Relaxed structures: CaNi2Si2

In CaNi2Si2, every Ni atom was replaced by Cu or Pd. Each began in the structure of CaNi2Si2, and the atoms and the lattice relaxed within its symmetry.

CaNi2Si2 (I4/mmm), relaxed in r2SCAN (VASP):
{"group": "I4/mmm", "cell": {"a": 3.97, "c": 9.618}, "sites": [["Ca", "2a", 0, 0, 0], ["Ni", "4d", 0, 0.5, 0.25], ["Si", "4e", 0, 0, 0.3686]]}

CaCu2Si2 (I4/mmm), relaxed in PBE (SIESTA):
{"group": "I4/mmm", "cell": {"a": 4.078, "c": 9.938}, "sites": [["Ca", "2a", 0, 0, 0], ["Cu", "4d", 0, 0.5, 0.25], ["Si", "4e", 0, 0, 0.3808]]}

CaPd2Si2 (I4/mmm), relaxed in PBE (SIESTA):
{"group": "I4/mmm", "cell": {"a": 4.26, "c": 9.849}, "sites": [["Ca", "2a", 0, 0, 0], ["Pd", "4d", 0, 0.5, 0.25], ["Si", "4e", 0, 0, 0.3785]]}

CaPd2Si2 (I4/mmm), held on the lattice of CaNi2Si2, relaxed in PBEsol (VASP):
{"group": "I4/mmm", "cell": {"a": 3.949, "c": 9.572}, "sites": [["Ca", "2a", 0, 0, 0], ["Pd", "4d", 0, 0.5, 0.25], ["Si", "4e", 0, 0, 0.3842]]}

CaPd2Si2 (I4/mmm), held on the lattice of CaNi2Si2, relaxed in LDA (GPAW):
{"group": "I4/mmm", "cell": {"a": 3.909, "c": 9.494}, "sites": [["Ca", "2a", 0, 0, 0], ["Pd", "4d", 0, 0.5, 0.25], ["Si", "4e", 0, 0, 0.3845]]}

CaPd2Si2 (I4/mmm), held on the lattice of CaNi2Si2, relaxed in PBE (SIESTA):
{"group": "I4/mmm", "cell": {"a": 4.0, "c": 9.683}, "sites": [["Ca", "2a", 0, 0, 0], ["Pd", "4d", 0, 0.5, 0.25], ["Si", "4e", 0, 0, 0.3845]]}
